Relaxed structures: KSnS2

A uniaxial stress strained KSnS2 along [0001]. Positive strain is tensile. The atoms and the rest of the lattice relaxed, so that the only stress is the imposed one.

KSnS2 (R-3m), unstable to distortion according to a learned potential, relaxed in PBEsol (GPAW):
{"group": "R-3m", "cell": {"a": 3.94, "c": 22.124}, "sites": [["K", "3b", 0, 0, 0.5], ["S", "6c", 0, 0, 0.2657], ["Sn", "3a", 0, 0, 0]]}

KSnS2 (R-3m), +1% uniaxial strain along [0001], relaxed in PBEsol (GPAW):
{"group": "R-3m", "cell": {"a": 3.927, "c": 22.344}, "sites": [["K", "3b", 0, 0, 0.5], ["S", "6c", 0, 0, 0.2657], ["Sn", "3a", 0, 0, 0]]}

KSnS2 (R-3m), +2% uniaxial strain along [0001], relaxed in PBEsol (GPAW):
{"group": "R-3m", "cell": {"a": 3.915, "c": 22.565}, "sites": [["K", "3b", 0, 0, 0.5], ["S", "6c", 0, 0, 0.2659], ["Sn", "3a", 0, 0, 0]]}

KSnS2 (R-3m), +3% uniaxial strain along [0001], relaxed in PBEsol (GPAW):
{"group": "R-3m", "cell": {"a": 3.903, "c": 22.786}, "sites": [["K", "3b", 0, 0, 0.5], ["S", "6c", 0, 0, 0.266], ["Sn", "3a", 0, 0, 0]]}

KSnS2 (R-3m), +3% uniaxial strain along [0001], other dimensions held, relaxed in PBEsol (GPAW):
{"group": "R-3m", "cell": {"a": 3.94, "c": 22.786}, "sites": [["K", "3b", 0, 0, 0.5], ["S", "6c", 0, 0, 0.2665], ["Sn", "3a", 0, 0, 0]]}
